Crystal record: CaScSe2 (P4/nmm)

The starting structure is a calculated one from the Open Quantum Materials Database.

We optimised the atoms and lattice with plane-wave r2SCAN in our DFT code, keeping the symmetry. We then ran the hybrid HSE06 (our DFT code) on the result. For comparison we relaxed it with PBEsol (our DFT code) and the machine-learned potential PET-MAD-S 1.6.

Computing times, on virtual CPUs of a shared Intel Xeon server
Method | k-points | One run
r2SCAN (our DFT code) | 9×9×3 | 83 s on 1 CPU
r2SCAN (VASP) | 9×9×3 | not given
PBEsol (our DFT code) | 9×9×3 | 42 s on 1 CPU
r2SCAN+rVV10 (our DFT code) | 9×9×3 | 43 s on 2 CPUs
HSE06 (our DFT code) | 9×9×3 | 74 s on 8 CPUs
PET-MAD-S 1.6 | n/a | under 1 s on 1 CPU
One run is the wall time to compute the 8-atom cell from scratch, at fixed geometry with those k-points, plus any analysis of its bands, orbitals and charges, which differs between methods.

HSE06 tends to make a metal's bands too wide and its moments too large, so a GGA is often nearer to measurement. The density of states is a broadened average over interpolated bands, and can be 20% or more from the value at the Fermi level itself.

The crystal is tetragonal (P4/nmm). Its primitive cell in fractional coordinates:
a, b, c = 4.016, 4.016, 11.397 Å; α, β, γ = 90°, 90°, 90°
Ca 0.5 0 0.1288
Ca 0 0.5 0.8712
Sc 0.5 0 0.6173
Sc 0 0.5 0.3827
Se 0.5 0 0.3812
Se 0 0.5 0.6188
Se 0.5 0 0.8653
Se 0 0.5 0.1347

At 0 K, PBEsol finds no imaginary vibration at the zone centre.

Property | r2SCAN | HSE06 | PBEsol | PET-MAD-S 1.6
Formation energy (eV/atom) | −2.025 | n/a | −1.821 | −2.009
Volume per atom (Å³) | 22.98 | n/a | 22.13 | 23.06
Bulk modulus (GPa) | n/a | n/a | 67 | 62
Density of states at E_F (states/eV per atom) | 0.35 | 0.27 | 0.34 | n/a
Shear modulus (GPa) | n/a | n/a | 42 | 37
Debye temperature from elasticity (K) | n/a | n/a | 356 | 337
Highest phonon at Γ (cm⁻¹) | n/a | n/a | 250 | 246

It has no band gap in r2SCAN, and the states at the Fermi level are mainly Sc d. It has none in HSE06 either.